Computed properties of La2Ir2Cu (Immm)

The starting structure is a calculated one from the Alexandria database (agm005834859).

Method
Our DFT code relaxed the cell in r2SCAN, with our DFT code's soft PAW datasets, plane waves to 500 eV, Gaussian smearing of 0.1 eV. A copy was also relaxed with PBEsol (our DFT code).

Computing times, on virtual CPUs of a shared AMD EPYC server
Method | k-points | One run
r2SCAN (our DFT code) | 11×11×11 | 1.9 min on 1 CPU
PBEsol (our DFT code) | 11×11×11 | 68 s on 1 CPU
SCAN (VASP) | 11×11×11 | not given
TM (VASP) | 11×11×11 | not given
HSE06 (our DFT code) | 9×9×9 | 88 s on 8 CPUs
HSE03 (our DFT code) | 9×9×9 | 76 s on 8 CPUs
One run is the wall time to compute the 5-atom cell from scratch, at fixed geometry with those k-points, plus any analysis of its bands, orbitals and charges, which differs between methods.

The plasma energy is the unscreened one, from the bands' slopes on the Fermi surface, which was sampled on a fine grid of its own, and not on the k-mesh. It is not the plasmon's energy, which is shifted by transitions between bands. Among metals that have been measured, Drude fits to optical data mostly come within 10% of such values for simple and noble metals. They are up to about 40% lower for transition metals and their compounds, and lower still for strongly correlated ones. The mean over directions is a root mean square. Spin-orbit coupling can matter with Ir: in tests on metals with 5d elements, it lowered the plasma energy by 5% typically and 17% at most. The resistivity is only the part that phonons cause in a perfect, ordered crystal, by the Boltzmann equation with harmonic phonons and no thermal expansion. In tests, half of 74 compounds measured 1.1 to 2 times r2SCAN's value, or 1.2 to 2.1 times PBEsol's, in part from their defects. A quarter measured more, carbides often several times as much, and a few about a third less than was computed. Spin-orbit coupling is left out, and can matter with Ir: in tests with Ta, W, Re, Ir and Pt, leaving it out put the resistivity 4 to 36% low. The mean over directions is the inverse of the mean conductivity, and is near a polycrystal's value.

Structure
The crystal is orthorhombic (Immm). Its primitive cell in POSCAR format:
La2Ir2Cu
1.0
-2.1561 2.9085 4.2626
2.1561 -2.9085 4.2626
2.1561 2.9085 -4.2626
Cu La Ir
1 2 2
Direct
0 0.5 0.5
0.3036 0.3036 0
0.6964 0.6964 0
0.2483 0 0.2483
0.7517 0 0.7517

Stability
At 0 K, r2SCAN finds no imaginary vibration in a supercell of 320 atoms.

Properties
Formation energy (eV/atom): r2SCAN gives −0.618, PBEsol gives −0.510
Volume per atom (Å³): r2SCAN gives 21.38, PBEsol gives 20.70
Resistivity from phonons at 300 K (mean over directions), in μΩ cm: r2SCAN gives 44.4, PBEsol gives 38.8
Drude plasma energy (mean over directions), in eV: r2SCAN gives 4.05, PBEsol gives 4.18

It has no band gap in r2SCAN. It has none in HSE06 or HSE03 either.